Relaxed structures: Ni3Sb

Biaxial strain was applied to Ni3Sb in the (0001) plane. Positive strain is tensile. The atoms and the rest of the lattice relaxed, so that the only stress is the imposed one.

Ni3Sb (P63/mmc), +0.5% biaxial strain in the (0001) plane, relaxed in PBEsol:
{"group": "P6_3/mmc", "cell": {"a": 5.248, "c": 4.191}, "sites": [["Ni", "6h", 0.1621, 0.3242, 0.25], ["Sb", "2d", "1/3", "2/3", 0.75]]}

Ni3Sb (P63/mmc), +1% biaxial strain in the (0001) plane, relaxed in PBEsol:
{"group": "P6_3/mmc", "cell": {"a": 5.274, "c": 4.171}, "sites": [["Ni", "6h", 0.1619, 0.3239, 0.25], ["Sb", "2d", "1/3", "2/3", 0.75]]}

Ni3Sb (P63/mmc), +1.5% biaxial strain in the (0001) plane, relaxed in PBEsol:
{"group": "P6_3/mmc", "cell": {"a": 5.3, "c": 4.152}, "sites": [["Ni", "6h", 0.1618, 0.3236, 0.25], ["Sb", "2d", "1/3", "2/3", 0.75]]}

Ni3Sb (P63/mmc), +1.5% biaxial strain in the (0001) plane, other dimensions held, relaxed in PBEsol:
{"group": "P6_3/mmc", "cell": {"a": 5.3, "c": 4.212}, "sites": [["Ni", "6h", 0.1619, 0.3239, 0.25], ["Sb", "2d", "1/3", "2/3", 0.75]]}
